Computed properties of TiSi5N8 (F-43m)

TiSi5N8 was modelled from GeSi5N8 (F-43m; itself made from Si3N4 by substitution) by replacing Ge by Hf, then replacing Hf by Ti.

The geometry is from PBEsol (VASP, 520 eV cutoff) under symmetry constraints. Single-point runs followed with the hybrid HSE06 (VASP) and rSCAN (GPAW). Values from the machine-learned potential PET-OMAD-S follow a separate relaxation.

Computing times, on virtual CPUs of a shared server
Method | k-points | One run
PBEsol (VASP) | 5×5×5 | not given
rSCAN (GPAW) | 5×5×5 | 2.9 min on 2 CPUs
HSE06 (VASP) | 3×3×3 | not given
PET-OMAD-S | n/a | under 1 s on 1 CPU
One run is the wall time to compute the 14-atom cell from scratch, at fixed geometry with those k-points, plus any analysis of its bands, orbitals and charges, which differs between methods.

The crystal is cubic, F-43m (No. 216), with a = 7.883 Å. Its sites are N 16e (0.133, 0.133, 0.133), 16e (0.112, 0.112, 0.612); Si 16e (0.124, 0.124, 0.376), 4a (0, 0, 0); Ti 4d (1/4, 1/4, 3/4). Ti has 4 N at 1.88 Å.

Band gap (eV): PBEsol gives 3.13, HSE06 gives 4.62, rSCAN gives 3.63
Formation energy (eV/atom): PBEsol gives −1.154, PET-OMAD-S gives −1.145
Volume per atom (Å³): PBEsol gives 8.75, PET-OMAD-S gives 8.76
Mean static permittivity: PBEsol gives 15.2
Bulk modulus (GPa): PBEsol gives 286, PET-OMAD-S gives 273
Harmonic-mean hole mass (m_e): PBEsol gives 0.83
Long-wavelength refractive index: PBEsol gives 2.57
Shear modulus (GPa): PBEsol gives 179, PET-OMAD-S gives 153
Debye temperature from elasticity (K): PBEsol gives 1062, PET-OMAD-S gives 986
Highest TO phonon at Γ (cm⁻¹): PBEsol gives 983, PET-OMAD-S gives 984

In PBEsol the gap is nearly direct; the valence edge is mainly N p; the conduction edge is mainly Ti d. The tight-binding model GFN1-xTB disagrees on the band gap, giving 1.51 eV.

At 0 K, PBEsol finds no imaginary vibration at the zone centre.